Computed properties of C20H10Cl8O4 (P-1)

This crystal was derived from C20H10F8O4 (P-1) by replacing F by Cl.

Method
Structure relaxed by rVV10 in our DFT code. Also run on that structure: the hybrid HSE06+D3(BJ) (VASP).

Computing times, on virtual CPUs of a shared AMD EPYC server
Method | k-points | One run
rVV10 (our DFT code) | 4×4×1 | 87 s on 1 CPU
r2SCAN+D3(BJ) (GPAW) | 4×4×1 | not given
TASK (VASP) | 4×4×1 | not given
DD-PBE0 (our DFT code) | 2×2×1 | 86 s on 1 CPU
HSE06+D3(BJ) (VASP) | 4×4×1 | not given
One run is the wall time to compute the 42-atom cell from scratch, at fixed geometry with those k-points, plus any analysis of its bands, orbitals and charges, which differs between methods. One run of DD-PBE0 (our DFT code) leaves out the run for its permittivity. Semilocal runs correct the energies, forces and stresses of HSE06+D3(BJ) (VASP) for a coarse k-mesh, and a single run's time leaves them out.

An atom moved by 1.1 Å as the cell relaxed, so its bonds may not be those that it was built with. The cell's proportions changed by 22% as it relaxed. The formation energy's elemental references include diamond-cubic C. The HSE06+D3(BJ) k-mesh is coarse, which can put its gap about 0.05 eV off.

Structure
The crystal is triclinic, P-1 (No. 2), with a = 5.465 Å, b = 5.709 Å, c = 17.723 Å, α = 97.4°, β = 93.9°, γ = 103.0°. Its sites are H 2i (0.148, 0.029, 0.5643), 2i (0.473, 0.265, 0.4945), 2i (0.414, 0.540, 0.3580), 2i (0.155, 0.687, 0.3640), 2i (0.989, 0.272, 0.0353); C 2i (0.119, 0.650, 0.5822), 2i (0.765, 0.124, 0.4465), 2i (0.558, 0.108, 0.4851), 2i (0.212, 0.521, 0.3421), 2i (0.149, 0.456, 0.2566), 2i (0.019, 0.440, 0.7840), 2i (0.076, 0.507, 0.8635), 2i (0.033, 0.323, 0.0967), 2i (0.200, 0.219, 0.1359), 2i (0.257, 0.283, 0.2153); O 2i (0.191, 0.460, 0.5733), 2i (0.082, 0.319, 0.3793); Cl 2i (0.159, 0.227, 0.7368), 2i (0.718, 0.621, 0.0854), 2i (0.341, 0.014, 0.0840), 2i (0.461, 0.145, 0.2631).

Properties
Property | Method and value
Band gap (eV) | rVV10 gives 2.12, HSE06+D3(BJ) gives 3.13
Formation energy (eV/atom) | rVV10 gives −0.296
Volume per atom (Å³) | rVV10 gives 12.66

In rVV10 the gap is direct; the valence edge is mainly C p and Cl p; the conduction edge is mainly C p and O p. The hybrid DD-PBE0 in our DFT code disagrees on the band gap, giving 4.32 eV. Local-orbital LDA in the program CP2K disagrees on the volume per atom, giving 11.77 Å³.

Stability
At 0 K, rVV10 finds a vibration that is very soft or unstable.